Relaxed structures: MgSn3O4

Sheets with different numbers of (001) layers were taken from layered MgSn3O4, stacked as in the bulk. Indices refer to the conventional cell of the ordered crystal (Pmm2). Each sheet stands free in vacuum, and its atoms and in-plane lattice relaxed.

A sheet of MgSn3O4 (Pmm2), 1 layer, relaxed in PBE+D3(BJ) (GPAW):
8
Lattice="7.5606 0 0 0 3.9135 0 0 0 15.3025" pbc="T T F"
Sn 3.78 0 6.416
Mg 0 0 7.319
O 3.78 1.957 7.495
O 1.962 0 7.671
O 5.599 0 7.671
O 0 1.957 7.753
Sn 1.995 1.957 8.804
Sn 5.566 1.957 8.804

A sheet of MgSn3O4 (Pmm2), 2 layers, relaxed in PBE+D3(BJ) (GPAW):
16
Lattice="7.6445 0 0 0 3.8615 0 0 0 20.0013" pbc="T T F"
Sn 3.822 0 6.448
Mg 0 0 7.195
O 1.959 0 7.621
O 5.685 0 7.621
O 0 1.931 7.606
O 3.822 1.931 7.587
Sn 1.959 1.931 8.769
Sn 5.686 1.931 8.769
Sn 3.822 0 11.207
Mg 0 0 11.965
O 3.822 1.931 12.294
O 1.965 0 12.386
O 5.68 0 12.386
O 0 1.931 12.508
Sn 1.98 1.931 13.548
Sn 5.665 1.931 13.548
